Relaxed structures: Zr2VAl3

One point defect at a time was put into Zr2VAl3: V-on-Al antisite; V vacancy; Al-on-Zr antisite. The perfect cell has 24 atoms. Its lattice was held, and the atoms relaxed.

Zr2VAl3 (R-3m), relaxed in r2SCAN:
{"group": "R-3m", "cell": {"a": 5.309, "c": 12.978}, "sites": [["Al", "9d", 0, 0.5, 0.5], ["V", "3a", 0, 0, 0], ["Zr", "6c", 0, 0, 0.3716]]}

A neutral V-on-Al antisite in Zr2VAl3 (R-3m), 24-atom cell, relaxed in r2SCAN:
{"group": "C2/m", "cell": {"a": 10.603, "b": 10.618, "c": 7.503, "beta": 90.11}, "sites": [["Al", "2a", 0, 0, 0], ["Al", "4f", 0.25, 0.25, 0.5], ["Al", "8j", 0.1214, 0.3748, 0.7512], ["Al", "8j", 0.126, 0.1244, 0.75], ["V", "2b", 0, 0.5, 0], ["V", "4h", 0, 0.2447, 0.5], ["V", "4i", 0.2347, 0.5, 0.0076], ["Zr", "4i", 0.1197, 0, 0.3729], ["Zr", "4i", 0.1219, 0.5, 0.3665], ["Zr", "8j", 0.1265, 0.2527, 0.1283]]}

A neutral V-on-Al antisite in Zr2VAl3 (R-3m), 24-atom cell, relaxed in PBEsol:
{"group": "C2/m", "cell": {"a": 10.525, "b": 10.557, "c": 7.454, "beta": 90.25}, "sites": [["Al", "2a", 0, 0, 0], ["Al", "4f", 0.25, 0.25, 0.5], ["Al", "8j", 0.121, 0.3749, 0.751], ["Al", "8j", 0.1262, 0.1245, 0.7509], ["V", "2b", 0, 0.5, 0], ["V", "4h", 0, 0.2437, 0.5], ["V", "4i", 0.2328, 0.5, 0.0093], ["Zr", "4i", 0.1192, 0, 0.3734], ["Zr", "4i", 0.1215, 0.5, 0.366], ["Zr", "8j", 0.1265, 0.2525, 0.1284]]}

A neutral V vacancy in Zr2VAl3 (R-3m), 24-atom cell, relaxed in r2SCAN:
{"group": "R-3m", "cell": {"a": 10.618, "c": 12.978}, "sites": [["Al", "18g", 0, 0.2515, 0.5], ["Al", "18h", 0.0834, 0.1668, 0.1658], ["V", "9e", 0, 0.5, 0], ["Zr", "6c", 0, 0, 0.3682], ["Zr", "18h", 0.0075, 0.5038, 0.3734]]}

A neutral V vacancy in Zr2VAl3 (R-3m), 24-atom cell, relaxed in PBEsol:
{"group": "R-3m", "cell": {"a": 10.557, "c": 12.87}, "sites": [["Al", "18g", 0, 0.2514, 0.5], ["Al", "18h", 0.0833, 0.1665, 0.1642], ["V", "9e", 0, 0.5, 0], ["Zr", "6c", 0, 0, 0.3671], ["Zr", "18h", 0.0083, 0.5042, 0.3734]]}

A neutral Al-on-Zr antisite in Zr2VAl3 (R-3m), 24-atom cell, relaxed in r2SCAN:
{"group": "R3m", "cell": {"a": 10.618, "c": 12.978}, "sites": [["Al", "3a", 0, 0, 0.6438], ["Al", "9b", 0.0829, 0.1657, 0.1673], ["Al", "9b", 0.1679, 0.084, 0.837], ["Al", "18c", 0.0001, 0.2549, 0.4963], ["V", "3a", 0, 0, 0.9993], ["V", "9b", 0.1688, 0.3377, 0.3324], ["Zr", "3a", 0, 0, 0.3765], ["Zr", "9b", 0.0008, 0.5004, 0.628], ["Zr", "9b", 0.0058, 0.5029, 0.3695]]}

A neutral Al-on-Zr antisite in Zr2VAl3 (R-3m), 24-atom cell, relaxed in PBEsol:
{"group": "R3m", "cell": {"a": 10.557, "c": 12.87}, "sites": [["Al", "3a", 0, 0, 0.641], ["Al", "9b", 0.0829, 0.1658, 0.1678], ["Al", "9b", 0.168, 0.084, 0.8373], ["Al", "18c", 0.0001, 0.254, 0.4962], ["V", "3a", 0, 0, 0.9992], ["V", "9b", 0.169, 0.338, 0.3327], ["Zr", "3a", 0, 0, 0.3743], ["Zr", "9b", 0.0014, 0.5007, 0.6286], ["Zr", "9b", 0.0056, 0.5028, 0.3697]]}
